Cubic Nb4Co2B from first principles

The starting structure is that of Nb4Ni2C (Fd-3m), with Ni replaced by Co, and C replaced by B.

Method
VASP relaxed the atoms and the lattice in PBE, with PBE PAW potentials (B, Co, Nb_pv), a 520 eV cutoff, Gaussian smearing of 0.1 eV and 4×4×4 k-points along the computed cell's own vectors. The spins are collinear and spin–orbit coupling is left out, so no moment has an orbital part. An atom's moment is the part within a sphere round it, so the atoms' moments needn't add up to the cell's. In a test, such moments on V to Ni lay typically 0.2 to 0.4 μB from measured ordered moments. In a test, a search of spin orders like the one below ended with antiparallel spins for three in four known antiferromagnets, and with parallel ones for seven in eight ferromagnets.

Computing times, on virtual CPUs of a shared server
Method | k-points | Work | Runs | Total CPU time
PBE (VASP) | 4×4×4 | 1 cell of 28 atoms, relaxed | 4 | 6.5 h
A total includes any relaxation, mostly from another method's geometry, and further runs for band edges, spin states, other properties or references, whose cells and meshes can differ.

The PBE formation energy is against the pure elements, each relaxed by the same method, and has no fitted corrections. In a test on known compounds, such values lay typically 0.05 eV per atom from measured enthalpies, and over 0.18 in one case of ten. It doesn't show whether the crystal is stable against other compounds.

Structure
The crystal is cubic, Fd-3m (No. 227, origin choice 1), with a = 11.810 Å. These and the sites are of the conventional cell, and the computed one has 28 atoms.

Element | Site | Position | Spin moment in PBE (μB)
B | 16d | 0.1250, 0.1250, 0.6250 | 0.00
Co | 32e | 0.1689, 0.1689, 0.3311 | 0.62
Nb | 48f | 0, 0, 0.3089 | 0.10
Nb | 16c | 0.1250, 0.1250, 0.1250 | 0.07

Results
Net spin moment of the 28-atom cell: PBE gives 6.57 μB
Formation energy: PBE gives −0.177 eV/atom
Volume: PBE gives 14.71 Å³ per atom

In PBE the state given has parallel spins, and no gap or one of under 0.1 eV. Its spins started with sizes of 2.5 μB on Co. The crystal was first relaxed from a start with parallel spins, and two other patterns of signs were then tried at that geometry. The first state is the one given. The nearest other had no atom with a moment of 0.1 μB or more, with a net moment of 0.00 μB for this cell, and lay 11 meV per atom of Co above it. An order that wasn't tried may lie lower. The relaxation kept the symmetry of the atoms and their starting spins. Any distortions of under 0.02 Å were then averaged out.